Computed properties of Zn7S2Se2Te3 (R3m)

This crystal was built from Hg7S2Se2Te3 (R3m; itself made from HgTe by substitution) by replacing Hg by Zn.

Our DFT code relaxed the cell in PBEsol, with our DFT code's soft PAW datasets, plane waves to 420 eV, Gaussian smearing of 0.02 eV. That geometry also served for the hybrid HSE06 (our DFT code).

Computing times, on virtual CPUs of a shared AMD EPYC server
Method | k-points | One run
PBEsol (our DFT code) | 7×7×7 | 2.7 min on 2 CPUs
r2SCAN (our DFT code) | 7×7×7 | 3.6 min on 2 CPUs
HSE06 (our DFT code) | 4×4×4 | 2.7 min on 4 CPUs
HISS+SOC (our DFT code) | 4×4×4 | 5.1 min on 16 CPUs
One run is the wall time to compute the 14-atom cell from scratch, at fixed geometry with those k-points, plus any analysis of its bands, orbitals and charges, which differs between methods.

Spin-orbit coupling is left out of the properties listed below, though the crystal holds Te. The formation energy's elemental references include the S8 molecule. For the thermal conductivity, force constants were fitted to randomly displaced supercells, with k-meshes of their own, for the phonons' Boltzmann equation with three-phonon, four-phonon and isotope scattering. The crystal is perfect, ordered and at its 0 K volume, and conduction and scattering by electrons are left out. With r2SCAN or PBEsol, half of about 90 measured crystals came within a fifth and nine in ten within a factor of 2, not counting the softest and most anharmonic, for which no value is given. Where no program gave Born charges under r2SCAN, PBEsol's were used, which in eleven tests changed a value by up to 4%. A random alloy can conduct several times less than an ordered one, and tens of times less if its masses differ widely. A learned potential lacks long-range dipole forces, and is typically 10 to 25% from DFT.

The crystal is trigonal (R3m). Its primitive cell in POSCAR format:
Zn7S2Se2Te3
1.0
2.033 3.5213 0
-2.033 3.5213 0
0 -2.3476 23.2269
S Se Te Zn
2 2 3 7
Direct
0.9665 0.9665 0.8994
0.1071 0.1071 0.3214
0.8183 0.8183 0.4549
0.6776 0.6776 0.0328
0.253 0.253 0.7589
0.5344 0.5344 0.6033
0.3937 0.3937 0.181
0.9998 0.9998 0.9995
0.2906 0.2906 0.8718
0.5717 0.5717 0.7151
0.8531 0.8531 0.5593
0.1405 0.1405 0.4215
0.4313 0.4313 0.2939
0.7124 0.7124 0.1372

Property | Method and value
Band gap (eV) | PBEsol gives 0.31, HSE06 gives 1.35
Formation energy (eV/atom) | PBEsol gives −0.546
Volume per atom (Å³) | PBEsol gives 23.75
Mean lattice thermal conductivity at 300 K (W/(m K)) | PBEsol gives 7.70

In PBEsol the gap is direct; the valence edge is mainly Te p; the conduction edge is mainly Zn s. r2SCAN in our DFT code disagrees on the formation energy, giving −0.711 eV/atom. LMBJ in the program VASP has no result, as it failed a test of convergence.

At 0 K, PBEsol finds no imaginary vibration at the zone centre.